Relaxed structures: BN

Biaxial strain was applied to BN in the (010) plane. Positive strain is tensile. The atoms and the rest of the lattice relaxed, so that the only stress is the imposed one.

BN (Fmm2), -2.4% biaxial strain in the (010) plane, relaxed in rev-vdW-DF2 (VASP):
{"group": "Fmm2", "cell": {"a": 2.452, "b": 6.541, "c": 4.24}, "sites": [["B", "4a", 0, 0, 0.0001], ["N", "4a", 0, 0, 0.6666]]}

BN (Fmm2), -1.2% biaxial strain in the (010) plane, relaxed in rev-vdW-DF2 (VASP):
{"group": "Fmm2", "cell": {"a": 2.482, "b": 6.55, "c": 4.292}, "sites": [["B", "4a", 0, 0, 0.9999], ["N", "4a", 0, 0, 0.3334]]}

BN (Fmm2), +1.2% biaxial strain in the (010) plane, relaxed in rev-vdW-DF2 (VASP):
{"group": "Fmm2", "cell": {"a": 2.543, "b": 6.564, "c": 4.397}, "sites": [["B", "4a", 0, 0, 0.9999], ["N", "4a", 0, 0, 0.3334]]}

BN (Fmm2), +2.4% biaxial strain in the (010) plane, relaxed in rev-vdW-DF2 (VASP):
{"group": "Fmm2", "cell": {"a": 2.573, "b": 6.568, "c": 4.449}, "sites": [["B", "4a", 0, 0, 0.0001], ["N", "4a", 0, 0, 0.6666]]}

BN (Fmm2), +2.4% biaxial strain in the (010) plane, other dimensions held, relaxed in rev-vdW-DF2 (VASP):
{"group": "Fmm2", "cell": {"a": 2.573, "b": 6.558, "c": 4.449}, "sites": [["B", "4a", 0, 0, 0.0001], ["N", "4a", 0, 0, 0.6666]]}
